Relaxed structures: Hf4CN

Biaxial strain was applied to Hf4CN in the (001) plane. Positive strain is tensile. The atoms and the rest of the lattice relaxed, so that the only stress is the imposed one.

Hf4CN (I-4m2), -0.75% biaxial strain in the (001) plane, relaxed in PBEsol (VASP):
{"group": "I-4m2", "cell": {"a": 4.441, "c": 9.432}, "sites": [["C", "2c", 0, 0.5, 0.25], ["Hf", "4e", 0, 0, 0.2353], ["Hf", "4f", 0, 0.5, 0.0135], ["N", "2a", 0, 0, 0]]}

Hf4CN (I-4m2), -1.5% biaxial strain in the (001) plane, relaxed in PBEsol (VASP):
{"group": "I-4m2", "cell": {"a": 4.407, "c": 9.479}, "sites": [["C", "2c", 0, 0.5, 0.25], ["Hf", "4e", 0, 0, 0.235], ["Hf", "4f", 0, 0.5, 0.014], ["N", "2a", 0, 0, 0]]}

Hf4CN (I-4m2), -2.25% biaxial strain in the (001) plane, relaxed in PBEsol (VASP):
{"group": "I-4m2", "cell": {"a": 4.373, "c": 9.525}, "sites": [["C", "2c", 0, 0.5, 0.25], ["Hf", "4e", 0, 0, 0.2347], ["Hf", "4f", 0, 0.5, 0.0144], ["N", "2a", 0, 0, 0]]}

Hf4CN (I-4m2), -2.25% biaxial strain in the (001) plane, other dimensions held, relaxed in PBEsol (VASP):
{"group": "I-4m2", "cell": {"a": 4.373, "c": 9.386}, "sites": [["C", "2c", 0, 0.5, 0.25], ["Hf", "4e", 0, 0, 0.2359], ["Hf", "4f", 0, 0.5, 0.0129], ["N", "2a", 0, 0, 0]]}
